Tetragonal TaAs2 from first principles

This crystal was modelled from TaGe2 (P4/nmm) by replacing Ge by As.

Method
We optimised the atoms and lattice with plane-wave r2SCAN in our DFT code, keeping the symmetry. For comparison we relaxed it with PBEsol (our DFT code).

Computing times, on virtual CPUs of a shared AMD EPYC server
Method | k-points | One run
r2SCAN (our DFT code) | 10×10×4 | 47 s on 1 CPU
PBEsol (our DFT code) | 10×10×4 | 22 s on 1 CPU
r2SCAN+SOC (our DFT code) | 10×10×4 | 82 s on 1 CPU
mBEEF (VASP) | 10×10×4 | not given
HSE06 (our DFT code) | 8×8×3 | 69 s on 2 CPUs
HISS (our DFT code) | 8×8×3 | 60 s on 2 CPUs
One run is the wall time to compute the 6-atom cell from scratch, at fixed geometry with those k-points, plus any analysis of its bands, orbitals and charges, which differs between methods.

The plasma energy is the unscreened one, from the bands' slopes on the Fermi surface, which was sampled on a fine grid of its own, and not on the k-mesh. It is not the plasmon's energy, which is shifted by transitions between bands. Among metals that have been measured, Drude fits to optical data mostly come within 10% of such values for simple and noble metals. They are up to about 40% lower for transition metals and their compounds, and lower still for strongly correlated ones. The mean over directions is a root mean square, and can be far from the value in any one direction: here the values in the basal plane and along c differ by a factor of up to 2.0. Spin-orbit coupling can matter with Ta: in tests on metals with 5d elements, it lowered the plasma energy by 5% typically and 17% at most. The product ρλ of resistivity and mean free path follows from the Fermi surface alone, which was sampled on a fine grid of its own, and not on the k-mesh. It assumes one mean free path λ for all electrons, and gives neither ρ nor λ by itself. The smaller it is, the less resistivity a thin film's or wire's surfaces add. As a guide to real films it is rough: among metals that have been measured, fits to resistivity against thickness match it for some, and are larger for most, at times tenfold. The mean over directions is a harmonic one, and can be far from the value in any one direction: here the values in the basal plane and along c differ by a factor of up to 2.6. Spin-orbit coupling can matter with Ta: in tests on W and Pt, it raised ρλ by 10 to 25%.

Structure
The crystal is tetragonal (P4/nmm). Its primitive cell in extended XYZ format, in Å:
6
Lattice="3.7266 0 0 0 3.7266 0 0 0 7.6422" pbc="T T T"
As 0 0 0
As 1.863 1.863 0
As 1.863 0 4.721
As 0 1.863 2.921
Ta 1.863 0 1.965
Ta 0 1.863 5.677

Stability
At 0 K, PBEsol finds an imaginary vibration in a supercell of 192 atoms, which may only come from too few k-points, though PBEsol in the program VASP finds no imaginary vibration at the zone centre.

Properties
Property | r2SCAN | PBEsol
Formation energy (eV/atom) | −0.264 | −0.280
Volume per atom (Å³) | 17.69 | 17.30
Drude plasma energy (mean over directions), in eV | 4.78 | 4.82
Resistivity times mean free path, ρλ (mean over directions), in 10⁻¹⁶ Ω m² | 15.8 | 14.7

It has no band gap in r2SCAN, and the states at the Fermi level are mainly Ta d and As p. It has none in HSE06 or HISS either.

Experiment
A sample of this composition has been made, with a cell that fits C2/m (Yuan et al., 2016).